Relaxed structures: Bi2InS4Cl

In Bi2InS4Cl, a fraction x of the Bi atoms was replaced by La. Every composition used one cell of 8 atoms with 2 of these sites, and the atoms and the lattice relaxed.

Bi2InS4Cl (C2/m), relaxed in WC (SIESTA):
{"group": "C2/m", "cell": {"a": 12.359, "b": 3.927, "c": 8.311, "beta": 113.89}, "sites": [["Bi", "4i", 0.2005, 0, 0.7175], ["Cl", "2d", 0, 0.5, 0.5], ["In", "2a", 0, 0, 0], ["S", "4i", 0.127, 0.5, 0.9437], ["S", "4i", 0.1607, 0, 0.323]]}

LaBiInS4Cl (Cm), relaxed in PBEsol (our DFT code):
{"group": "Cm", "cell": {"a": 12.25, "b": 3.972, "c": 8.213, "beta": 113.42}, "sites": [["Bi", "2a", 0.2961, 0.5, 0.2773], ["Cl", "2a", 0.0178, 0.5, 0.5092], ["In", "2a", 0.4912, 0.5, 0.9976], ["La", "2a", 0.1838, 0, 0.7074], ["S", "2a", 0.1306, 0.5, 0.9468], ["S", "2a", 0.1622, 0, 0.3171], ["S", "2a", 0.3427, 0.5, 0.6793], ["S", "2a", 0.3756, 0, 0.0654]]}

LaBiInS4Cl (Cm), relaxed in WC (SIESTA):
{"group": "Cm", "cell": {"a": 12.284, "b": 3.995, "c": 8.236, "beta": 113.12}, "sites": [["Bi", "2a", 0.2979, 0.5, 0.2807], ["Cl", "2a", 0.0169, 0.5, 0.508], ["In", "2a", 0.492, 0.5, 0.9973], ["La", "2a", 0.184, 0, 0.7073], ["S", "2a", 0.1311, 0.5, 0.9461], ["S", "2a", 0.1614, 0, 0.3187], ["S", "2a", 0.3423, 0.5, 0.6776], ["S", "2a", 0.3745, 0, 0.0642]]}

La2InS4Cl (C2/m), relaxed in PBEsol (our DFT code):
{"group": "C2/m", "cell": {"a": 12.138, "b": 4.01, "c": 8.052, "beta": 111.99}, "sites": [["Cl", "2d", 0, 0.5, 0.5], ["In", "2a", 0, 0, 0], ["La", "4i", 0.1808, 0, 0.7021], ["S", "4i", 0.1295, 0.5, 0.9402], ["S", "4i", 0.1596, 0, 0.3195]]}

La2InS4Cl (C2/m), relaxed in WC (SIESTA):
{"group": "C2/m", "cell": {"a": 12.172, "b": 4.031, "c": 8.087, "beta": 111.8}, "sites": [["Cl", "2d", 0, 0.5, 0.5], ["In", "2a", 0, 0, 0], ["La", "4i", 0.1814, 0, 0.7021], ["S", "4i", 0.1304, 0.5, 0.9407], ["S", "4i", 0.1596, 0, 0.3203]]}
